Relaxed structures: Sn3GeO8

In Sn3GeO8, a fraction x of the Sn atoms was replaced by Zr. Every composition used one cell of 12 atoms with 3 of these sites, and the atoms and the lattice relaxed.

Zr3GeO8 (P2/m), relaxed in PBEsol (VASP):
{"group": "P2/m", "cell": {"a": 4.743, "b": 3.175, "c": 9.51, "beta": 90.98}, "sites": [["Ge", "1a", 0, 0, 0], ["O", "2m", 0.2817, 0, 0.1378], ["O", "2m", 0.3107, 0, 0.6618], ["O", "2n", 0.1828, 0.5, 0.9098], ["O", "2n", 0.1983, 0.5, 0.401], ["Zr", "1c", 0, 0, 0.5], ["Zr", "2n", 0.4965, 0.5, 0.2374]]}
